Relaxed structures: InGa4AlN6

One point defect at a time was put into InGa4AlN6: N vacancy (site 4 of 6); Al-on-Ga antisite (site 1 of 4); Ga vacancy (site 4 of 4). The perfect cell has 36 atoms. Its lattice was held, and the atoms relaxed.

InGa4AlN6 (P3m1), relaxed in PBEsol (Quantum ESPRESSO):
{"group": "P3m1", "cell": {"a": 3.223, "c": 15.84}, "sites": [["Al", "1c", "2/3", "1/3", 0.9902], ["Ga", "1a", 0, 0, 0.5049], ["Ga", "1a", 0, 0, 0.8305], ["Ga", "1c", "2/3", "1/3", 0.3423], ["Ga", "1c", "2/3", "1/3", 0.6678], ["In", "1a", 0, 0, 0.1633], ["N", "1a", 0, 0, 0.0255], ["N", "1a", 0, 0, 0.3818], ["N", "1a", 0, 0, 0.7074], ["N", "1c", "2/3", "1/3", 0.2208], ["N", "1c", "2/3", "1/3", 0.5446], ["N", "1c", "2/3", "1/3", 0.8708]]}

A neutral N vacancy (site 4 of 6) in InGa4AlN6 (P3m1), 36-atom cell, spin-polarized, relaxed in PBEsol (Quantum ESPRESSO):
{"group": "P31m", "cell": {"a": 5.582, "c": 15.84}, "sites": [["Al", "1a", 0, 0, 0.0096], ["Al", "2b", "1/3", "2/3", 0.0106], ["Ga", "1a", 0, 0, 0.3391], ["Ga", "1a", 0, 0, 0.6586], ["Ga", "2b", "1/3", "2/3", 0.3319], ["Ga", "2b", "1/3", "2/3", 0.6561], ["Ga", "3c", 0, 0.3293, 0.4931], ["Ga", "3c", 0, 0.331, 0.1701], ["In", "3c", 0, 0.3348, 0.8366], ["N", "1a", 0, 0, 0.1293], ["N", "1a", 0, 0, 0.7794], ["N", "2b", "1/3", "2/3", 0.1309], ["N", "2b", "1/3", "2/3", 0.4546], ["N", "2b", "1/3", "2/3", 0.7772], ["N", "3c", 0, 0.3302, 0.2942], ["N", "3c", 0, 0.3306, 0.616], ["N", "3c", 0, 0.3339, 0.9753]]}

A neutral Al-on-Ga antisite (site 1 of 4) in InGa4AlN6 (P3m1), 36-atom cell, relaxed in PBEsol (Quantum ESPRESSO):
{"group": "P31m", "cell": {"a": 5.582, "c": 15.84}, "sites": [["Al", "1a", 0, 0, 0.1692], ["Al", "3c", 0, 0.6675, 0.0107], ["Ga", "1a", 0, 0, 0.495], ["Ga", "2b", "1/3", "2/3", 0.1693], ["Ga", "2b", "1/3", "2/3", 0.4945], ["Ga", "3c", 0, 0.6663, 0.6577], ["Ga", "3c", 0, 0.6682, 0.3314], ["In", "1a", 0, 0, 0.8366], ["In", "2b", "1/3", "2/3", 0.8373], ["N", "1a", 0, 0, 0.2894], ["N", "1a", 0, 0, 0.6183], ["N", "1a", 0, 0, 0.9745], ["N", "2b", "1/3", "2/3", 0.2924], ["N", "2b", "1/3", "2/3", 0.6179], ["N", "2b", "1/3", "2/3", 0.9756], ["N", "3c", 0, 0.6661, 0.7794], ["N", "3c", 0, 0.6672, 0.4548], ["N", "3c", 0, 0.6742, 0.1303]]}

A neutral Ga vacancy (site 4 of 4) in InGa4AlN6 (P3m1), 36-atom cell, spin-polarized, relaxed in PBEsol (Quantum ESPRESSO):
{"group": "P31m", "cell": {"a": 5.582, "c": 15.84}, "sites": [["Al", "1a", 0, 0, 0.0103], ["Al", "2b", "1/3", "2/3", 0.0107], ["Ga", "1a", 0, 0, 0.3327], ["Ga", "2b", "1/3", "2/3", 0.3307], ["Ga", "2b", "1/3", "2/3", 0.6627], ["Ga", "3c", 0, 0.3326, 0.1694], ["Ga", "3c", 0, 0.3357, 0.4938], ["In", "3c", 0, 0.3232, 0.8381], ["N", "1a", 0, 0, 0.1294], ["N", "1a", 0, 0, 0.4571], ["N", "1a", 0, 0, 0.7745], ["N", "2b", "1/3", "2/3", 0.13], ["N", "2b", "1/3", "2/3", 0.4527], ["N", "2b", "1/3", "2/3", 0.7831], ["N", "3c", 0, 0.3321, 0.2923], ["N", "3c", 0, 0.3344, 0.976], ["N", "3c", 0, 0.3864, 0.6132]]}
